Relaxed structures: CdPd11Au6In6Sn6

A second Cd atom was put on Pd sites at different distances from the first, in Cd-doped Pd2AuInSn. All runs used one cell of 30 atoms, in which the atoms and the lattice relaxed.

CdPd11Au6In6Sn6 (P31m), relaxed in r2SCAN:
{"group": "P31m", "cell": {"a": 7.759, "c": 11.312}, "sites": [["Au", "3c", 0, 0.6606, 0.5133], ["Au", "3c", 0, 0.6614, 0.0121], ["Cd", "1a", 0, 0, 0.3993], ["In", "1a", 0, 0, 0.122], ["In", "1a", 0, 0, 0.6432], ["In", "2b", "1/3", "2/3", 0.1284], ["In", "2b", "1/3", "2/3", 0.6319], ["Pd", "1a", 0, 0, 0.8847], ["Pd", "2b", "1/3", "2/3", 0.3873], ["Pd", "2b", "1/3", "2/3", 0.8838], ["Pd", "3c", 0, 0.667, 0.7572], ["Pd", "3c", 0, 0.688, 0.2561], ["Sn", "3c", 0, 0.334, 0.8474], ["Sn", "3c", 0, 0.3542, 0.3266]]}

CdPd11Au6In6Sn6 (P31m), relaxed in PBEsol:
{"group": "P31m", "cell": {"a": 7.721, "c": 11.18}, "sites": [["Au", "3c", 0, 0.6612, 0.5119], ["Au", "3c", 0, 0.6618, 0.0109], ["Cd", "1a", 0, 0, 0.3982], ["In", "1a", 0, 0, 0.123], ["In", "1a", 0, 0, 0.6426], ["In", "2b", "1/3", "2/3", 0.1289], ["In", "2b", "1/3", "2/3", 0.632], ["Pd", "1a", 0, 0, 0.8846], ["Pd", "2b", "1/3", "2/3", 0.3867], ["Pd", "2b", "1/3", "2/3", 0.8835], ["Pd", "3c", 0, 0.6671, 0.7571], ["Pd", "3c", 0, 0.6865, 0.2561], ["Sn", "3c", 0, 0.3339, 0.8486], ["Sn", "3c", 0, 0.3526, 0.3285]]}

CdPd5Au3In3Sn3 (Cm), close pair, relaxed in r2SCAN:
{"group": "Cm", "cell": {"a": 7.773, "b": 13.599, "c": 11.345, "beta": 90.45}, "sites": [["Au", "2a", 0.1695, 0.5, 0.479], ["Au", "2a", 0.1759, 0.5, 0.9888], ["Au", "4b", 0.1534, 0.1768, 0.9899], ["Au", "4b", 0.1697, 0.1738, 0.4898], ["Cd", "2a", 0.1506, 0.5, 0.7523], ["Cd", "2a", 0.4729, 0.5, 0.6144], ["In", "2a", 0.0295, 0, 0.8848], ["In", "2a", 0.4978, 0.5, 0.3621], ["In", "4b", 0.0036, 0.3295, 0.3686], ["In", "4b", 0.4798, 0.1664, 0.8778], ["Pd", "2a", 0.1623, 0.5, 0.2396], ["Pd", "2a", 0.4975, 0.5, 0.12], ["Pd", "4b", 0.0216, 0.3429, 0.6194], ["Pd", "4b", 0.1681, 0.1642, 0.2467], ["Pd", "4b", 0.1728, 0.1438, 0.7433], ["Pd", "4b", 0.4973, 0.1648, 0.1192], ["Sn", "2a", 0.3298, 0, 0.5871], ["Sn", "2a", 0.3308, 0, 0.1589], ["Sn", "4b", 0.3329, 0.332, 0.1544], ["Sn", "4b", 0.3425, 0.3103, 0.6723]]}

CdPd5Au3In3Sn3 (Cm), close pair, relaxed in PBEsol:
{"group": "Cm", "cell": {"a": 7.722, "b": 13.543, "c": 11.207, "beta": 90.16}, "sites": [["Au", "2a", 0.1724, 0.5, 0.4818], ["Au", "2a", 0.1751, 0.5, 0.9907], ["Au", "4b", 0.1575, 0.1745, 0.992], ["Au", "4b", 0.1662, 0.1743, 0.491], ["Cd", "2a", 0.1467, 0.5, 0.7529], ["Cd", "2a", 0.4742, 0.5, 0.6179], ["In", "2a", 0.0263, 0, 0.8837], ["In", "2a", 0.4994, 0.5, 0.3635], ["In", "4b", 0.0029, 0.3308, 0.3683], ["In", "4b", 0.4841, 0.1697, 0.8759], ["Pd", "2a", 0.1613, 0.5, 0.2409], ["Pd", "2a", 0.497, 0.5, 0.1207], ["Pd", "4b", 0.0185, 0.3432, 0.6192], ["Pd", "4b", 0.169, 0.1638, 0.2468], ["Pd", "4b", 0.1715, 0.1463, 0.7439], ["Pd", "4b", 0.4992, 0.1648, 0.1186], ["Sn", "2a", 0.3281, 0, 0.585], ["Sn", "2a", 0.3314, 0, 0.1537], ["Sn", "4b", 0.3341, 0.3318, 0.155], ["Sn", "4b", 0.341, 0.3118, 0.6691]]}

CdPd5Au3In3Sn3 (P3), middle pair, relaxed in r2SCAN:
{"group": "P3", "cell": {"a": 7.764, "c": 11.499}, "sites": [["Au", "3d", 0.0041, 0.6664, 0.0126], ["Au", "3d", 0.0058, 0.6668, 0.5168], ["Cd", "1a", 0, 0, 0.4037], ["Cd", "1c", "2/3", "1/3", 0.4038], ["In", "1a", 0, 0, 0.1221], ["In", "1a", 0, 0, 0.6463], ["In", "1b", "1/3", "2/3", 0.1213], ["In", "1b", "1/3", "2/3", 0.6366], ["In", "1c", "2/3", "1/3", 0.1222], ["In", "1c", "2/3", "1/3", 0.6463], ["Pd", "1a", 0, 0, 0.887], ["Pd", "1b", "1/3", "2/3", 0.3993], ["Pd", "1b", "1/3", "2/3", 0.8828], ["Pd", "1c", "2/3", "1/3", 0.887], ["Pd", "3d", 0.3333, 0.3322, 0.7585], ["Pd", "3d", 0.3334, 0.3083, 0.2567], ["Sn", "3d", 0.0001, 0.3334, 0.847], ["Sn", "3d", 0.0256, 0.3589, 0.3055]]}

CdPd5Au3In3Sn3 (P3), middle pair, relaxed in PBEsol:
{"group": "P3", "cell": {"a": 7.729, "c": 11.345}, "sites": [["Au", "3d", 0.0043, 0.6666, 0.0115], ["Au", "3d", 0.0061, 0.6667, 0.515], ["Cd", "1a", 0, 0, 0.4028], ["Cd", "1c", "2/3", "1/3", 0.4029], ["In", "1a", 0, 0, 0.1229], ["In", "1a", 0, 0, 0.6457], ["In", "1b", "1/3", "2/3", 0.1232], ["In", "1b", "1/3", "2/3", 0.6363], ["In", "1c", "2/3", "1/3", 0.1229], ["In", "1c", "2/3", "1/3", 0.6457], ["Pd", "1a", 0, 0, 0.8866], ["Pd", "1b", "1/3", "2/3", 0.3968], ["Pd", "1b", "1/3", "2/3", 0.8829], ["Pd", "1c", "2/3", "1/3", 0.8866], ["Pd", "3d", 0.3333, 0.3323, 0.7585], ["Pd", "3d", 0.3333, 0.3101, 0.2567], ["Sn", "3d", 0.0002, 0.3335, 0.8483], ["Sn", "3d", 0.0232, 0.3565, 0.3081]]}

CdPd5Au3In3Sn3 (P31m), far pair, relaxed in r2SCAN:
{"group": "P31m", "cell": {"a": 7.803, "c": 5.693}, "sites": [["Au", "3c", 0, 0.6565, 0.0299], ["Cd", "1a", 0, 0, 0.7972], ["In", "1a", 0, 0, 0.2725], ["In", "2b", "1/3", "2/3", 0.2599], ["Pd", "2b", "1/3", "2/3", 0.775], ["Pd", "3c", 0, 0.687, 0.5171], ["Sn", "3c", 0, 0.3549, 0.6565]]}

CdPd5Au3In3Sn3 (P31m), far pair, relaxed in PBEsol:
{"group": "P31m", "cell": {"a": 7.762, "c": 5.625}, "sites": [["Au", "3c", 0, 0.6578, 0.0269], ["Cd", "1a", 0, 0, 0.7956], ["In", "1a", 0, 0, 0.2726], ["In", "2b", "1/3", "2/3", 0.2609], ["Pd", "2b", "1/3", "2/3", 0.7741], ["Pd", "3c", 0, 0.6855, 0.5167], ["Sn", "3c", 0, 0.3533, 0.6604]]}
